Crystal record: MgCuGaAl3O8 (R3m)

MgCuGaAl3O8 was modelled from Zn2GaAl3O8 (R-3m; itself made from ZnAl2O4 by substitution) by replacing 50% of the Zn by Mg in an ordered pattern, then replacing Zn by Cu.

PBEsol: plane-wave DFT (VASP), gave the structure
MACE-MPA-0: machine-learned potential, relaxed for itself

Computing times, on virtual CPUs of a shared server
Method | k-points | One run
PBEsol (VASP) | 7×7×7 | 3 min on 4 CPUs
MACE-MPA-0 | n/a | under 1 s on 1 CPU
One run is the wall time to compute the 14-atom cell from scratch, at fixed geometry with those k-points, plus any analysis of its bands, orbitals and charges, which differs between methods.

The density of states is a broadened average over interpolated bands, and can be 20% or more from the value at the Fermi level itself. The orbitals' densities at the program's own Fermi level add up to more than the PBEsol density of states. Two such values in three are over 10% too low, and some by half. PBEsol often misses the gap of magnetic compounds like this one. The spins were started parallel, and another order may lie lower.

{"space_group": "R3m (No. 160, hexagonal axes)", "abc_angstrom": [5.74, 5.74, 14.293], "angles": [90, 90, 120], "sites": [["O", "9b", 0.0308, 0.5154, 0.2575], ["O", "3a", 0, 0, 0.2646], ["O", "9b", 0.1824, 0.3648, 0.0756], ["O", "3a", 0, 0, 0.7363], ["Al", "9b", 0.1681, 0.3361, 0.3329], ["Mg", "3a", 0, 0, 0.8738], ["Cu", "3a", 0, 0, 0.1265], ["Ga", "3a", 0, 0, 0.5009]]}

Property | PBEsol | MACE-MPA-0
Formation energy (eV/atom) | −2.513 | −2.564
Spin moment per atom (μB) | 0.07 | n/a
Volume per atom (Å³) | 9.71 | 10.00
Bulk modulus (GPa) | n/a | 172
Density of states within 0.4 eV of E_F (states/eV per atom) | 0.24 | n/a

It has no band gap in PBEsol, and the states at the Fermi level are mainly Cu d and O p.

At 0 K, MACE-MPA-0 finds no imaginary vibration at the zone centre.